Relaxed structures: HfWTi3C5

A uniaxial stress strained HfWTi3C5 along [0001]. Positive strain is tensile. The atoms and the rest of the lattice relaxed, so that the only stress is the imposed one.

HfWTi3C5 (R3m), relaxed in PBEsol (Quantum ESPRESSO):
{"group": "R3m", "cell": {"a": 3.087, "c": 37.862}, "sites": [["C", "3a", 0, 0, 0.0015], ["C", "3a", 0, 0, 0.197], ["C", "3a", 0, 0, 0.3999], ["C", "3a", 0, 0, 0.603], ["C", "3a", 0, 0, 0.7982], ["Hf", "3a", 0, 0, 0.9009], ["Ti", "3a", 0, 0, 0.0988], ["Ti", "3a", 0, 0, 0.3027], ["Ti", "3a", 0, 0, 0.7006], ["W", "3a", 0, 0, 0.4975]]}

HfWTi3C5 (R3m), +1% uniaxial strain along [0001], relaxed in PBEsol (Quantum ESPRESSO):
{"group": "R3m", "cell": {"a": 3.079, "c": 38.241}, "sites": [["C", "3a", 0, 0, 0.0015], ["C", "3a", 0, 0, 0.197], ["C", "3a", 0, 0, 0.4], ["C", "3a", 0, 0, 0.603], ["C", "3a", 0, 0, 0.7983], ["Hf", "3a", 0, 0, 0.9009], ["Ti", "3a", 0, 0, 0.0988], ["Ti", "3a", 0, 0, 0.3026], ["Ti", "3a", 0, 0, 0.7005], ["W", "3a", 0, 0, 0.4976]]}

HfWTi3C5 (R3m), +2% uniaxial strain along [0001], relaxed in PBEsol (Quantum ESPRESSO):
{"group": "R3m", "cell": {"a": 3.073, "c": 38.62}, "sites": [["C", "3a", 0, 0, 0.0015], ["C", "3a", 0, 0, 0.197], ["C", "3a", 0, 0, 0.4], ["C", "3a", 0, 0, 0.6029], ["C", "3a", 0, 0, 0.7984], ["Hf", "3a", 0, 0, 0.9008], ["Ti", "3a", 0, 0, 0.0988], ["Ti", "3a", 0, 0, 0.3025], ["Ti", "3a", 0, 0, 0.7005], ["W", "3a", 0, 0, 0.4976]]}

HfWTi3C5 (R3m), +3% uniaxial strain along [0001], relaxed in PBEsol (Quantum ESPRESSO):
{"group": "R3m", "cell": {"a": 3.066, "c": 38.999}, "sites": [["C", "3a", 0, 0, 0.2016], ["C", "3a", 0, 0, 0.3971], ["C", "3a", 0, 0, 0.6], ["C", "3a", 0, 0, 0.803], ["C", "3a", 0, 0, 0.9985], ["Hf", "3a", 0, 0, 0.0992], ["Ti", "3a", 0, 0, 0.2996], ["Ti", "3a", 0, 0, 0.6975], ["Ti", "3a", 0, 0, 0.9013], ["W", "3a", 0, 0, 0.5023]]}

HfWTi3C5 (R3m), +3% uniaxial strain along [0001], other dimensions held, relaxed in PBEsol (Quantum ESPRESSO):
{"group": "R3m", "cell": {"a": 3.087, "c": 38.999}, "sites": [["C", "3a", 0, 0, 0.0014], ["C", "3a", 0, 0, 0.1969], ["C", "3a", 0, 0, 0.4001], ["C", "3a", 0, 0, 0.6028], ["C", "3a", 0, 0, 0.7985], ["Hf", "3a", 0, 0, 0.9008], ["Ti", "3a", 0, 0, 0.0988], ["Ti", "3a", 0, 0, 0.3024], ["Ti", "3a", 0, 0, 0.7005], ["W", "3a", 0, 0, 0.4977]]}
